Relaxed structures: Ag2In

Films of Ag2In with (11-20) faces were cut to different thicknesses. Each has the bulk's composition, and bare surfaces. The in-plane lattice was held at the bulk's, and all atoms relaxed.

Ag2In (R3m), relaxed in LDA (VASP):
{"group": "R3m", "cell": {"a": 3.017, "c": 20.535}, "sites": [["Ag", "3a", 0, 0, 0.2241], ["Ag", "3a", 0, 0, 0.9981], ["In", "3a", 0, 0, 0.7778]]}

Ag2In (R3m), relaxed in PBE (CP2K):
{"group": "R3m", "cell": {"a": 3.135, "c": 21.442}, "sites": [["Ag", "3a", 0, 0, 0.0022], ["Ag", "3a", 0, 0, 0.7756], ["In", "3a", 0, 0, 0.2222]]}

The (11-20) surface of Ag2In (R3m), 4.5 Å film, relaxed in LDA (VASP):
9
Lattice="7.0636 0.014 0 -1.2989 5.0621 0 0 0 16.0268" pbc="T T F"
In 3.82 3.556 6.214
Ag 1.936 1.542 6.683
Ag -0.651 2.565 6.672
In 4.459 0.975 8.013
Ag 1.327 4.009 8.013
Ag 5.765 5.057 8.013
Ag 1.936 1.542 9.344
Ag -0.651 2.565 9.355
In 3.82 3.556 9.812

The (11-20) surface of Ag2In (R3m), 4.5 Å film, relaxed in PBE (CP2K):
9
Lattice="7.3731 0.0233 0 -1.3495 5.2594 0 0 0 16.0268" pbc="T T F"
In 3.982 3.72 6.08
Ag 2.029 1.602 6.623
Ag -0.678 2.661 6.616
In 4.656 1.015 8.013
Ag 1.394 4.157 8.013
Ag 6.03 5.254 8.013
Ag 2.029 1.602 9.403
Ag -0.678 2.661 9.41
In 3.982 3.72 9.947

The (11-20) surface of Ag2In (R3m), 6.1 Å film, relaxed in LDA (VASP):
12
Lattice="7.0636 0.014 0 -1.2989 5.0621 0 0 0 17.5402" pbc="T T F"
In 3.825 3.559 6.326
Ag -0.643 2.551 6.815
Ag 1.937 1.553 6.859
In 4.45 1.002 7.889
Ag 1.321 4.034 7.922
Ag 5.754 5.06 7.932
Ag 1.971 1.503 9.618
Ag 6.403 2.529 9.608
In 3.801 3.533 9.651
Ag 0.007 0.02 10.725
Ag 1.288 4.084 10.681
In 4.474 1.028 11.214

The (11-20) surface of Ag2In (R3m), 6.1 Å film, relaxed in PBE (CP2K):
12
Lattice="7.3731 0.0233 0 -1.3495 5.2594 0 0 0 17.5402" pbc="T T F"
In 3.991 3.726 6.086
Ag 2.037 1.611 6.781
Ag -0.67 2.636 6.753
In 4.645 1.052 7.883
Ag 1.384 4.197 7.885
Ag 6.009 5.256 7.888
Ag 2.059 1.567 9.655
Ag 6.684 2.626 9.652
In 3.97 3.682 9.657
Ag 0.004 0.007 10.787
Ag 1.363 4.24 10.76
In 4.665 1.096 11.455

The (11-20) surface of Ag2In (R3m), 7.6 Å film, relaxed in LDA (VASP):
15
Lattice="7.0636 0.014 0 -1.2989 5.0621 0 0 0 19.0535" pbc="T T F"
In 3.804 3.536 6.267
Ag 1.889 1.558 6.812
Ag -0.632 2.642 6.774
In 4.456 1.01 7.786
Ag 7.06 0.019 8.059
Ag 1.334 4.004 8.081
Ag 2.012 1.385 9.527
Ag -0.633 2.498 9.527
In 3.798 3.582 9.527
Ag 7.06 0.019 10.994
Ag 1.334 4.004 10.972
In 4.456 1.01 11.267
Ag 1.889 1.558 12.242
Ag -0.632 2.642 12.28
In 3.804 3.536 12.786

The (11-20) surface of Ag2In (R3m), 7.6 Å film, relaxed in PBE (CP2K):
15
Lattice="7.3731 0.0233 0 -1.3495 5.2594 0 0 0 19.0535" pbc="T T F"
In 3.982 3.682 6.103
Ag 1.982 1.615 6.705
Ag -0.651 2.734 6.667
In 4.653 1.056 7.739
Ag 0.002 0 8.008
Ag 1.386 4.166 8.026
Ag 2.092 1.454 9.527
Ag -0.662 2.602 9.527
In 3.953 3.741 9.527
Ag 0.002 0 11.046
Ag 1.386 4.166 11.027
In 4.653 1.056 11.315
Ag 1.982 1.615 12.348
Ag -0.651 2.734 12.386
In 3.982 3.682 12.95

The (11-20) surface of Ag2In (R3m), 9.1 Å film, relaxed in LDA (VASP):
18
Lattice="7.0636 0.014 0 -1.2989 5.0621 0 0 0 20.5669" pbc="T T F"
In 3.815 3.545 6.212
Ag -0.646 2.675 6.821
Ag 1.883 1.624 6.911
In 4.453 0.998 7.715
Ag 7.05 0.047 8.067
Ag 1.304 4.058 8.092
In 3.81 3.551 9.47
Ag 2.009 1.353 9.644
Ag -0.619 2.453 9.597
Ag 1.359 3.884 10.923
Ag -1.269 4.984 10.97
In 4.46 1.02 11.097
Ag 1.954 1.527 12.475
Ag 6.4 2.578 12.5
In 3.804 3.529 12.852
Ag 0.003 0.144 13.746
Ag 1.234 4.155 13.656
In 4.464 1.014 14.355

The (11-20) surface of Ag2In (R3m), 9.1 Å film, relaxed in PBE (CP2K):
18
Lattice="7.3731 0.0233 0 -1.3495 5.2594 0 0 0 20.5669" pbc="T T F"
In 3.99 3.694 6.089
Ag -0.664 2.753 6.693
Ag 1.981 1.674 6.775
In 4.651 1.048 7.702
Ag -0.002 0.024 7.988
Ag 1.359 4.213 8.008
In 3.971 3.707 9.463
Ag 2.078 1.426 9.616
Ag -0.642 2.568 9.575
Ag 1.403 4.056 10.951
Ag -1.317 5.198 10.992
In 4.646 1.077 11.104
Ag 2.034 1.583 12.558
Ag -0.677 2.654 12.579
In 3.976 3.678 12.865
Ag 1.306 4.303 13.791
Ag 0.011 0.124 13.874
In 4.664 1.064 14.478
